PbGeTeO6 (P-6c2)

This crystal was modelled from BaGeTeO6 (P-6c2) by replacing Ba by Pb.

r2SCAN: meta-GGA DFT (VASP), gave the structure
HSE06: hybrid DFT (VASP), at the r2SCAN geometry
PBEsol: plane-wave DFT (VASP), relaxed for itself

Computing times, on virtual CPUs of a shared Intel Xeon server
Method | k-points | One run
r2SCAN (VASP) | 5×5×2 | not given
r2SCAN (GPAW) | 5×5×2 | 23 min on 8 CPUs
PBEsol (VASP) | 5×5×2 | not given
mBJ (VASP) | 5×5×2 | not given
MN15-L (VASP) | 5×5×2 | not given
HSE06 (VASP) | 3×3×1 | not given
HSE06+BSE (VASP) | 5×5×2 | not given
One run is the wall time to compute the 18-atom cell from scratch, at fixed geometry with those k-points, plus any analysis of its bands, orbitals and charges, which differs between methods. The time of a method with +BSE in its name includes its semilocal bands and screening, but not the run whose gap it borrows.

Spin-orbit coupling is left out of the properties listed below, though the crystal holds Pb and Te.

Band gap (eV): r2SCAN gives 2.83, HSE06 gives 3.61, PBEsol gives 2.09
Formation energy (eV/atom): r2SCAN gives −1.499, PBEsol gives −1.423
Volume per atom (Å³): r2SCAN gives 13.74, PBEsol gives 13.74
Harmonic-mean electron mass (m_e): r2SCAN gives 0.414, PBEsol gives 0.401
Harmonic-mean hole mass (m_e): r2SCAN gives 0.72, PBEsol gives 0.73

In r2SCAN the gap is indirect; the valence edge is mainly O p and Pb s. Excitons were added by the Bethe-Salpeter equation (HSE06+BSE, in VASP), on r2SCAN bands moved rigidly to the gap of HSE06. The equation's k-mesh and limited bands can put its refractive index 5% off, or 10% near the absorption edge. HSE06's gap is often 1 to 3 eV too narrow in a wide-gap crystal, and about 1 eV in a thin film, which puts the excitons too low by as much, and an index up to 15% too high. In HSE06+BSE, the mean refractive index at 589 nm is 2.17.

A sample of this composition has been made, with a cell that fits P312 (Kuchugura et al., 2019).

At 0 K, the machine-learned potential SevenNet-l3i5 finds no imaginary vibration in a supercell of 72 atoms.

The crystal is hexagonal (P-6c2). Its primitive cell in POSCAR format:
PbGeTeO6
1.0
5.0965 0 0
-2.5482 4.4137 0
0 0 10.9914
O Ge Te Pb
12 2 2 2
Direct
0.0034 0.3831 0.0977
0.3796 0.9966 0.4023
0.6169 0.6204 0.0977
0.0034 0.3831 0.4023
0.3796 0.9966 0.0977
0.6169 0.6204 0.4023
0.6169 0.9966 0.9023
0.0034 0.6204 0.5977
0.3796 0.3831 0.9023
0.6169 0.9966 0.5977
0.0034 0.6204 0.9023
0.3796 0.3831 0.5977
0.3333 0.6667 0
0.3333 0.6667 0.5
0.6667 0.3333 0
0.6667 0.3333 0.5
0 0 0.25
0 0 0.75